Re3SnS4Te4 (R3m)

The starting structure is that of ReSTe (F-43m), with 1/4 of the Re replaced by Sn in one ordered arrangement.

VASP relaxed the cell in r2SCAN, with PBE PAW potentials (S, Sn_d, Te, Re), a 500 eV cutoff, Gaussian smearing of 0.1 eV. A copy was also relaxed with PBEsol (GPAW) and the machine-learned potential MACE-MPA-0.

Computing times, on virtual CPUs of a shared Intel Xeon server
Method | k-points | One run
r2SCAN (VASP) | 6×6×6 | not given
r2SCAN (GPAW) | 6×6×6 | 5.5 min on 8 CPUs
PBEsol (GPAW) | 6×6×6 | 3.2 min on 8 CPUs
MS0 (VASP) | 6×6×6 | not given
MACE-MPA-0 | n/a | under 1 s on 1 CPU
One run is the wall time to compute the 12-atom cell from scratch, at fixed geometry with those k-points, plus any analysis of its bands, orbitals and charges, which differs between methods.

The formation energy's elemental references include the S8 molecule. The density of states is a broadened average over interpolated bands, and can be 20% or more from the value at the Fermi level itself.

Trigonal, R3m (No. 160, hexagonal axes), with a = 7.079 Å, c = 20.702 Å
S 9b (0.3546, 0.1773, 0.3000), 3a (0, 0, 0.1238)
Sn 3a (0, 0, 0.8789)
Te 3a (0, 0, 0.6411), 9b (0.0125, 0.5063, 0.1111)
Re 9b (0.2609, 0.1305, 0.0409)

At 0 K, MACE-MPA-0 finds no imaginary vibration at the zone centre.

Property | Method and value
Formation energy (eV/atom) | r2SCAN gives −0.352, PBEsol gives −0.343, MACE-MPA-0 gives −0.298
Volume per atom (Å³) | r2SCAN gives 24.96, PBEsol gives 24.27, MACE-MPA-0 gives 25.18
Bulk modulus (GPa) | MACE-MPA-0 gives 25
Density of states within 0.4 eV of E_F (states/eV per atom) | r2SCAN gives 0.39, PBEsol gives 0.41

It has no band gap in r2SCAN, and the states at the Fermi level are mainly Re d. The hybrid HSE06 in the program VASP has no result, as it failed a test of convergence.